Rh2Ni2MgIn3 (Fmmm)

This crystal was built from RhNiZn2 (P4/mmm) by replacing Zn by Mg, then replacing 75% of the Mg by In in an ordered pattern.

How was it computed?
r2SCAN: meta-GGA DFT, gave the structure
HSE06: hybrid DFT, relaxed for itself
MACE-MPA-0: machine-learned potential, relaxed for itself

Computing times, on virtual CPUs of a shared AMD EPYC server
Method | k-points | One run
r2SCAN | 9×9×9 | 1.9 min on 1 CPU
HSE06 | 7×7×7 | 2.2 min on 8 CPUs
MACE-MPA-0 | n/a | under 1 s on 1 CPU
One run is the wall time to compute the 8-atom cell from scratch, at fixed geometry with those k-points, plus any analysis of its bands, orbitals and charges, which differs between methods.

The properties listed below are for a state with no moment on Ni. HSE06 tends to make a metal's bands too wide and its moments too large, so a GGA is often nearer to measurement. The density of states is a broadened average over interpolated bands, and can be 20% or more from the value at the Fermi level itself.

Where are the atoms?
Orthorhombic, Fmmm (No. 69), with a = 6.201 Å, b = 8.900 Å, c = 8.990 Å
Ni 8d (1/4, 0, 1/4)
In 8c (0, 1/4, 1/4), 4b (0, 0, 1/2)
Mg 4a (0, 0, 0)
Rh 8e (1/4, 1/4, 0)

What does the calculation predict?
Method | Formation energy (eV/atom) | Volume per atom (Å³) | Bulk modulus (GPa) | Density of states within 0.4 eV of E_F (states/eV per atom)
r2SCAN | −0.343 | 15.50 | n/a | 0.52
HSE06 | −0.459 | 15.47 | n/a | 0.36
MACE-MPA-0 | −0.318 | 15.99 | 124 | n/a

It has no band gap in r2SCAN, and the states at the Fermi level are mainly Rh d, Ni d and In p. It has none in HSE06 either.

What is known of its stability?
At 0 K, r2SCAN finds no imaginary vibration at the zone centre, though PBEsol in a DFT program finds almost no stiffness against one strain. Its r2SCAN energy of mixing from RhNiMg2 and RhNiIn2 in the P4/mmm structure is −50 meV/atom.